Computed properties of CaPd3Au2 (P6/mmm)

This crystal was built from SrPd3Au2 (P6/mmm) by replacing Sr by Ca.

The geometry is from r2SCAN (our DFT code, 500 eV cutoff) under symmetry constraints. Values from PBEsol (our DFT code) follow a separate relaxation.

Computing times, on virtual CPUs of a shared Intel Xeon server
Method | k-points | One run
r2SCAN (our DFT code) | 9×9×9 | 70 s on 1 CPU
PBEsol (our DFT code) | 9×9×9 | 48 s on 1 CPU
SCAN (VASP) | 9×9×9 | not given
MS-B86bl (VASP) | 9×9×9 | not given
HSE06 (our DFT code) | 7×7×7 | 58 s on 6 CPUs
HISS (our DFT code) | 7×7×7 | 65 s on 6 CPUs
PBEsol+DMFT (w2dynamics) | 10×10×10 | not given
One run is the wall time to compute the 6-atom cell from scratch, at fixed geometry with those k-points, plus any analysis of its bands, orbitals and charges, which differs between methods. DMFT's k-points and times are for primitive cells, which can have fewer atoms, and one run covers its bands and all the iterations of its loop.

The plasma energy is the unscreened one, from the bands' slopes on the Fermi surface, which was sampled on a fine grid of its own, and not on the k-mesh. It is not the plasmon's energy, which is shifted by transitions between bands. Among metals that have been measured, Drude fits to optical data mostly come within 10% of such values for simple and noble metals. They are up to about 40% lower for transition metals and their compounds, and lower still for strongly correlated ones. The mean over directions is a root mean square. Spin-orbit coupling can matter with Au: in tests on metals with 5d elements, it lowered the plasma energy by 5% typically and 17% at most. The product ρλ of resistivity and mean free path follows from the Fermi surface alone, which was sampled on a fine grid of its own, and not on the k-mesh. It assumes one mean free path λ for all electrons, and gives neither ρ nor λ by itself. The smaller it is, the less resistivity a thin film's or wire's surfaces add. As a guide to real films it is rough: among metals that have been measured, fits to resistivity against thickness match it for some, and are larger for most, at times tenfold. The mean over directions is a harmonic one. Spin-orbit coupling can matter with Au: in tests on W and Pt, it raised ρλ by 10 to 25%.

data_CaPd3Au2
_symmetry_space_group_name_H-M 'P6/mmm'
_symmetry_Int_Tables_number 191
_cell_length_a 5.388
_cell_length_b 5.388
_cell_length_c 4.52
_cell_angle_alpha 90
_cell_angle_beta 90
_cell_angle_gamma 120
loop_
_atom_site_label
_atom_site_fract_x
_atom_site_fract_y
_atom_site_fract_z
Ca1 0 0 0
Pd1 0 0.5 0.5
Au1 0.3333 0.6667 0

Method | Formation energy (eV/atom) | Volume per atom (Å³) | Drude plasma energy (mean over directions), in eV | Resistivity times mean free path, ρλ (mean over directions), in 10⁻¹⁶ Ω m²
r2SCAN | −0.487 | 18.94 | 4.56 | 15.2
PBEsol | −0.433 | 18.47 | 4.51 | 14.4

It has no band gap in r2SCAN, and the states at the Fermi level are mainly Pd d. It has none in HSE06 or HISS either. Dynamical mean-field theory (PBEsol+DMFT in w2dynamics; U = 5.1 eV and J = 0.7 eV on Pd d) describes the paramagnet at 600 K. Such results depend on U and J. The paramagnet is a Fermi liquid. It has a mass enhancement of 1.0 and no large unscreened d moment.

At 0 K, PBEsol finds an imaginary vibration in a supercell of 72 atoms, which may only come from too few k-points.